Relaxed structures: BiF5

In BiF5, every Bi atom was replaced by P, As, Nb or Ta. Each began in the structure of BiF5, and the atoms and the lattice relaxed within its symmetry.

BiF5 (I4/m), relaxed in PBE+D3(BJ) (our DFT code) (doubtful):
{"group": "I4/m", "cell": {"a": 6.673, "c": 4.336}, "sites": [["Bi", "2a", 0, 0, 0], ["F", "2b", 0, 0, 0.5], ["F", "8h", 0.0909, 0.2841, 0]]}

BiF5 (I4/m), relaxed in r2SCAN+D3(BJ) (our DFT code):
{"group": "I4/m", "cell": {"a": 6.374, "c": 4.268}, "sites": [["Bi", "2a", 0, 0, 0], ["F", "2b", 0, 0, 0.5], ["F", "8h", 0.0998, 0.2918, 0]]}

BiF5 (I4/m), relaxed in LDA (SIESTA) (doubtful: it relaxed to a cell whose proportions differ from the given one's by over 8%):
{"group": "I4/m", "cell": {"a": 6.118, "c": 4.308}, "sites": [["Bi", "2a", 0, 0, 0], ["F", "2b", 0, 0, 0.5], ["F", "8h", 0.1072, 0.3094, 0]]}

PF5 (I4/m), unstable to distortion according to a learned potential, relaxed in PBE+D3(BJ) (our DFT code):
{"group": "I4/m", "cell": {"a": 6.577, "c": 3.642}, "sites": [["F", "2b", 0, 0, 0.5], ["F", "8h", 0.0488, 0.235, 0], ["P", "2a", 0, 0, 0]]}

PF5 (I4/m), unstable to distortion according to a learned potential, relaxed in r2SCAN+D3(BJ) (our DFT code):
{"group": "I4/m", "cell": {"a": 6.233, "c": 3.586}, "sites": [["F", "2b", 0, 0, 0.5], ["F", "8h", 0.0598, 0.2431, 0], ["P", "2a", 0, 0, 0]]}

AsF5 (I4/m), unstable to distortion according to a learned potential, relaxed in PBE+D3(BJ) (our DFT code):
{"group": "I4/m", "cell": {"a": 6.675, "c": 3.857}, "sites": [["As", "2a", 0, 0, 0], ["F", "2b", 0, 0, 0.5], ["F", "8h", 0.059, 0.2506, 0]]}

AsF5 (I4/m), unstable to distortion according to a learned potential, relaxed in r2SCAN+D3(BJ) (our DFT code):
{"group": "I4/m", "cell": {"a": 6.322, "c": 3.785}, "sites": [["As", "2a", 0, 0, 0], ["F", "2b", 0, 0, 0.5], ["F", "8h", 0.0692, 0.2587, 0]]}

NbF5 (I4/m), unstable to distortion according to a learned potential, relaxed in PBE+D3(BJ) (our DFT code):
{"group": "I4/m", "cell": {"a": 6.669, "c": 4.089}, "sites": [["F", "2b", 0, 0, 0.5], ["F", "8h", 0.0878, 0.2666, 0], ["Nb", "2a", 0, 0, 0]]}

NbF5 (I4/m), unstable to distortion according to a learned potential, relaxed in r2SCAN+D3(BJ) (our DFT code):
{"group": "I4/m", "cell": {"a": 6.36, "c": 4.057}, "sites": [["F", "2b", 0, 0, 0.5], ["F", "8h", 0.095, 0.2769, 0], ["Nb", "2a", 0, 0, 0]]}

TaF5 (I4/m), unstable to distortion according to a learned potential, relaxed in PBE+D3(BJ) (our DFT code) (doubtful):
{"group": "I4/m", "cell": {"a": 6.685, "c": 4.077}, "sites": [["F", "2b", 0, 0, 0.5], ["F", "8h", 0.0895, 0.2667, 0], ["Ta", "2a", 0, 0, 0]]}

TaF5 (I4/m), unstable to distortion according to a learned potential, relaxed in r2SCAN+D3(BJ) (our DFT code):
{"group": "I4/m", "cell": {"a": 6.357, "c": 4.039}, "sites": [["F", "2b", 0, 0, 0.5], ["F", "8h", 0.0967, 0.2775, 0], ["Ta", "2a", 0, 0, 0]]}

TaF5 (I4/m), unstable to distortion according to a learned potential, relaxed in LDA (SIESTA):
{"group": "I4/m", "cell": {"a": 6.126, "c": 3.991}, "sites": [["F", "2b", 0, 0, 0.5], ["F", "8h", 0.0995, 0.287, 0], ["Ta", "2a", 0, 0, 0]]}

NbF5 (I4/m), held on the lattice of BiF5, relaxed in PBE+D3(BJ) (our DFT code):
{"group": "I4/m", "cell": {"a": 6.673, "c": 4.336}, "sites": [["F", "2b", 0, 0, 0.5], ["F", "8h", 0.0886, 0.2656, 0], ["Nb", "2a", 0, 0, 0]]}

NbF5 (I4/m), held on the lattice of BiF5, relaxed in r2SCAN+D3(BJ) (our DFT code):
{"group": "I4/m", "cell": {"a": 6.374, "c": 4.268}, "sites": [["F", "2b", 0, 0, 0.5], ["F", "8h", 0.0955, 0.2756, 0], ["Nb", "2a", 0, 0, 0]]}
